Relaxed structures: LaAgO2

Hydrostatic pressure was applied to LaAgO2. The atoms and the lattice relaxed at each pressure.

LaAgO2 (R-3m), relaxed in PBEsol (VASP):
{"group": "R-3m", "cell": {"a": 3.796, "c": 18.186}, "sites": [["Ag", "3a", 0, 0, 0], ["La", "3b", 0, 0, 0.5], ["O", "6c", 0, 0, 0.1108]]}

LaAgO2 (R-3m), relaxed in PBE+SOC (our DFT code):
{"group": "R-3m", "cell": {"a": 3.841, "c": 18.531}, "sites": [["Ag", "3a", 0, 0, 0], ["La", "3b", 0, 0, 0.5], ["O", "6c", 0, 0, 0.1108]]}

LaAgO2 (R-3m), relaxed in LDA (CP2K):
{"group": "R-3m", "cell": {"a": 3.789, "c": 18.07}, "sites": [["Ag", "3a", 0, 0, 0], ["La", "3b", 0, 0, 0.5], ["O", "6c", 0, 0, 0.111]]}

LaAgO2 (R-3m), at 2.5 GPa, relaxed in PBEsol (VASP):
{"group": "R-3m", "cell": {"a": 3.761, "c": 18.091}, "sites": [["Ag", "3a", 0, 0, 0], ["La", "3b", 0, 0, 0.5], ["O", "6c", 0, 0, 0.1107]]}

LaAgO2 (R-3m), at 2.5 GPa, relaxed in PBE+SOC (our DFT code):
{"group": "R-3m", "cell": {"a": 3.803, "c": 18.417}, "sites": [["Ag", "3a", 0, 0, 0], ["La", "3b", 0, 0, 0.5], ["O", "6c", 0, 0, 0.1106]]}

LaAgO2 (R-3m), at 2.5 GPa, relaxed in r2SCAN+D3(BJ) (VASP):
{"group": "R-3m", "cell": {"a": 3.765, "c": 18.305}, "sites": [["Ag", "3a", 0, 0, 0], ["La", "3b", 0, 0, 0.5], ["O", "6c", 0, 0, 0.1103]]}

LaAgO2 (R-3m), at 2.5 GPa, relaxed in LDA (CP2K):
{"group": "R-3m", "cell": {"a": 3.756, "c": 17.983}, "sites": [["Ag", "3a", 0, 0, 0], ["La", "3b", 0, 0, 0.5], ["O", "6c", 0, 0, 0.1109]]}

LaAgO2 (R-3m), at 5 GPa, relaxed in PBEsol (VASP):
{"group": "R-3m", "cell": {"a": 3.73, "c": 18.006}, "sites": [["Ag", "3a", 0, 0, 0], ["La", "3b", 0, 0, 0.5], ["O", "6c", 0, 0, 0.1105]]}

LaAgO2 (R-3m), at 5 GPa, relaxed in PBE+SOC (our DFT code):
{"group": "R-3m", "cell": {"a": 3.769, "c": 18.318}, "sites": [["Ag", "3a", 0, 0, 0], ["La", "3b", 0, 0, 0.5], ["O", "6c", 0, 0, 0.1105]]}

LaAgO2 (R-3m), at 5 GPa, relaxed in r2SCAN+D3(BJ) (VASP):
{"group": "R-3m", "cell": {"a": 3.734, "c": 18.221}, "sites": [["Ag", "3a", 0, 0, 0], ["La", "3b", 0, 0, 0.5], ["O", "6c", 0, 0, 0.1101]]}

LaAgO2 (R-3m), at 5 GPa, relaxed in LDA (CP2K):
{"group": "R-3m", "cell": {"a": 3.727, "c": 17.906}, "sites": [["Ag", "3a", 0, 0, 0], ["La", "3b", 0, 0, 0.5], ["O", "6c", 0, 0, 0.1108]]}

LaAgO2 (R-3m), at 10 GPa, relaxed in PBEsol (VASP):
{"group": "R-3m", "cell": {"a": 3.675, "c": 17.864}, "sites": [["Ag", "3a", 0, 0, 0], ["La", "3b", 0, 0, 0.5], ["O", "6c", 0, 0, 0.1102]]}

LaAgO2 (R-3m), at 10 GPa, relaxed in PBE+SOC (our DFT code):
{"group": "R-3m", "cell": {"a": 3.708, "c": 18.156}, "sites": [["Ag", "3a", 0, 0, 0], ["La", "3b", 0, 0, 0.5], ["O", "6c", 0, 0, 0.1101]]}

LaAgO2 (R-3m), at 10 GPa, relaxed in r2SCAN+D3(BJ) (VASP):
{"group": "R-3m", "cell": {"a": 3.677, "c": 18.084}, "sites": [["Ag", "3a", 0, 0, 0], ["La", "3b", 0, 0, 0.5], ["O", "6c", 0, 0, 0.1098]]}

LaAgO2 (R-3m), at 10 GPa, relaxed in LDA (CP2K):
{"group": "R-3m", "cell": {"a": 3.673, "c": 17.779}, "sites": [["Ag", "3a", 0, 0, 0], ["La", "3b", 0, 0, 0.5], ["O", "6c", 0, 0, 0.1105]]}
